Trigonal Cu3Co3WO8 from first principles

The starting structure is that of Li3Ni3TeO8 (R-3m), with Ni replaced by Co, Li replaced by Cu, and Te replaced by W.

VASP relaxed the atoms and the lattice in PBE+U, with PBE PAW potentials (O, Co, Cu, W_sv), a 520 eV cutoff, Gaussian smearing of 0.05 eV, U = 3.32 eV on Co d, U = 6.2 eV on W d and 5×5×5 k-points along the computed cell's own vectors. r2SCAN was run once at that geometry, with no U, from the same starting spins. The spins are collinear and spin–orbit coupling is left out, so no moment has an orbital part. An atom's moment is the part within a sphere round it, so the atoms' moments needn't add up to the cell's. In a test, such moments on V to Ni lay typically 0.2 to 0.4 μB from measured ordered moments. In a test, a search of spin orders like the one below ended with antiparallel spins for three in four known antiferromagnets, and with parallel ones for seven in eight ferromagnets.

Computing times, on virtual CPUs of a shared Intel Xeon server
Method | k-points | Work | Runs | Total CPU time
PBE+U (VASP) | 5×5×5 | 1 cell of 15 atoms, relaxed | 10 | 7.8 h
r2SCAN (VASP) | 5×5×5 | 1 cell of 15 atoms, fixed geometry | 1 | 2.9 h
A total includes any relaxation, mostly from another method's geometry, and further runs for band edges, spin states, other properties or references, whose cells and meshes can differ.

A machine-learned potential finds that the relaxed structure, once disturbed, distorts and gains about 135 meV per atom or more. In a metal, r2SCAN tends to overstate moments. The PBE+U formation energy is against the pure elements, each relaxed by the same method but with no U on Co or W. It includes the fitted corrections of Wang et al. (2021) that the Materials Project uses: −0.687 eV for each O, −1.638 eV for each Co and −4.438 eV for each W. In a test on known compounds, such values lay typically 0.05 eV per atom from measured enthalpies, and over 0.18 in one case of ten. It doesn't show whether the crystal is stable against other compounds.

The crystal is trigonal, R-3m (No. 166, hexagonal axes), with a = 6.172 Å, c = 15.273 Å. These and the sites are of the conventional cell, and the computed one has 15 atoms.

Element | Site | Position | Spin moment in PBE+U (μB) | Spin moment in r2SCAN (μB)
O | 6c | 0, 0, 0.2634 | 0.08 | 0.12
O | 18h | 0.1517, 0.3035, 0.0729 | 0.02 | 0.04
Co | 9e | 0, 1/2, 0 | 2.68 | 2.62
Cu | 9d | 0, 1/2, 1/2 | −0.20 | −0.19
W | 3a | 0, 0, 0 | 0.12 | 0.12

Property | Method and value
Net spin moment of the 15-atom cell | PBE+U gives 8.00 μB, r2SCAN gives 8.00 μB
Formation energy | PBE+U gives −1.170 eV/atom
Volume | PBE+U gives 11.20 Å³ per atom

In PBE+U the state given has parallel spins, and no gap or one of under 0.1 eV. Its spins started with sizes of 0.6 μB on Co, 1 μB on Cu and 0.6 μB on W. The crystal was first relaxed from a start with parallel spins, and one other pattern of signs was then tried at that geometry. The first state is the one given. The other had antiparallel spins that don't cancel, with a net moment of 0.66 μB for this cell, and lay 894 meV per atom of Co above it. An order that wasn't tried may lie lower. The relaxation kept the symmetry of the atoms and their starting spins. Any distortions of under 0.02 Å were then averaged out.